Relaxed structures: MgCl2

One point defect at a time was put into strained MgCl2: Mg vacancy; Mg interstitial; O interstitial. The perfect cell has 36 atoms. Its lattice was held, and the atoms relaxed.

MgCl2 (R-3m), under +2% of biaxial strain in the (0001) plane, relaxed in PBE+D3(BJ) (VASP):
{"group": "R-3m", "cell": {"a": 3.689, "c": 17.33}, "sites": [["Cl", "6c", 0, 0, 0.2555], ["Mg", "3a", 0, 0, 0]]}

A neutral Mg vacancy in MgCl2 (R-3m), under +2% of biaxial strain in the (0001) plane, 36-atom cell, spin-polarized, relaxed in PBE+D3(BJ) (VASP):
{"group": "C2/m", "cell": {"a": 15.713, "b": 11.068, "c": 11.748, "beta": 126.88}, "sites": [["Cl", "4i", 0.0628, 0, 0.6807], ["Cl", "4i", 0.0651, 0.5, 0.1809], ["Cl", "4i", 0.1839, 0.5, 0.5671], ["Cl", "4i", 0.188, 0, 0.0755], ["Cl", "8j", 0.0628, 0.3325, 0.6804], ["Cl", "8j", 0.0682, 0.1718, 0.1803], ["Cl", "8j", 0.1853, 0.1659, 0.569], ["Cl", "8j", 0.1881, 0.3355, 0.0684], ["Mg", "2d", 0, 0.5, 0.5], ["Mg", "4g", 0, 0.3331, 0], ["Mg", "4h", 0, 0.1658, 0.5], ["Mg", "4i", 0.249, 0, 0.751], ["Mg", "8j", 0.2493, 0.3331, 0.7503]]}

A neutral Mg interstitial in MgCl2 (R-3m), under +2% of biaxial strain in the (0001) plane, 36-atom cell, relaxed in PBE+D3(BJ) (VASP):
37
Lattice="5.534 5.3251 5.7765 5.534 -5.3251 -5.7765 -5.534 7.4551 -5.7765" pbc="T T T"
Cl 0 1.701 -7.38
Cl -2.197 5.573 -7.383
Cl 2.197 5.573 -7.383
Mg 0 4.274 -7.211
Cl 3.64 2.147 -7.143
Mg 3.657 -2.123 -5.764
Mg 1.83 1.06 -5.78
Mg 3.655 4.26 -5.78
Mg 5.534 7.386 -5.719
Cl 3.752 -0.023 -4.49
Cl 5.534 3.205 -4.464
Mg 0 4.237 -4.491
Cl -3.639 6.369 -4.406
Cl 3.639 6.369 -4.406
Cl 5.534 -3.185 -4.287
Cl 2.171 2.97 -4.176
Cl 0 6.771 -4.188
Cl 5.534 1.055 -1.36
Cl 0 4.246 -1.431
Cl 1.894 7.473 -1.366
Cl 1.767 1.104 -1.263
Cl 9.301 1.104 -1.263
Cl 3.682 4.225 -1.334
Cl 7.386 4.225 -1.334
Cl 0 10.64 -1.311
Mg 3.699 0.007 0.001
Mg 7.369 0.007 0.001
Mg 1.877 3.202 0.012
Mg 5.534 3.195 0.006
Mg 0 6.449 -0.046
Mg 3.704 6.385 -0.004
Mg 1.879 9.586 -0.004
Cl 3.687 2.154 1.347
Cl 7.381 2.154 1.347
Cl 1.782 5.303 1.287
Cl 5.534 5.337 1.368
Cl 3.363 8.295 1.601

A neutral O interstitial in MgCl2 (R-3m), under +2% of biaxial strain in the (0001) plane, 36-atom cell, relaxed in PBE+D3(BJ) (VASP):
37
Lattice="5.534 5.3251 5.7765 5.534 -5.3251 -5.7765 -5.534 7.4551 -5.7765" pbc="T T T"
Cl -0.195 2.071 -7.298
Cl -1.871 5.354 -7.197
Cl 3.624 2.225 -7.084
Cl 1.863 5.316 -7.096
Mg 1.683 1.111 -5.873
Mg -0.067 4.192 -5.888
Mg 3.624 -2.077 -5.792
Mg 5.461 1.109 -5.785
Mg 3.77 4.361 -5.797
O 1.224 2.893 -5.05
Cl 3.574 0.077 -4.47
Cl -1.926 3.219 -4.485
Cl 5.585 3.255 -4.455
Cl -3.705 6.425 -4.475
Cl -0.021 6.351 -4.486
Cl 3.716 6.498 -4.468
Cl 5.487 -3.138 -4.443
Cl 2.275 3.505 -3.878
Cl 1.814 1.108 -1.372
Cl 5.501 1.08 -1.375
Cl 9.182 1.121 -1.379
Cl -0.071 4.302 -1.354
Cl 3.633 4.266 -1.363
Cl 7.311 4.282 -1.385
Cl 1.756 7.465 -1.4
Cl 0.005 10.718 -1.407
Mg 1.834 9.62 -0.072
Mg 3.672 0.008 -0.025
Mg 7.351 0.018 -0.025
Mg -0.013 0.073 -0.043
Mg 1.785 3.223 0.002
Mg 5.493 3.2 -0.011
Mg 3.604 6.426 -0.033
Cl 3.647 2.137 1.325
Cl 7.334 2.149 1.328
Cl 5.428 5.314 1.303
Cl 1.777 5.352 1.328
